Relaxed structures: LiBiTi2O6

In LiBiTi2O6, every Ti atom was replaced by Ge, Zr, Hf or Pb. Each began in the structure of LiBiTi2O6, and the atoms and the lattice relaxed within its symmetry.

LiBiHf2O6 (P4/mmm), held on the lattice of LiBiTi2O6, relaxed in PBE:
{"group": "P4/mmm", "cell": {"a": 3.873, "c": 7.83}, "sites": [["Bi", "1a", 0, 0, 0], ["Hf", "2h", 0.5, 0.5, 0.2561], ["Li", "1b", 0, 0, 0.5], ["O", "1c", 0.5, 0.5, 0], ["O", "1d", 0.5, 0.5, 0.5], ["O", "4i", 0, 0.5, 0.2196]]}
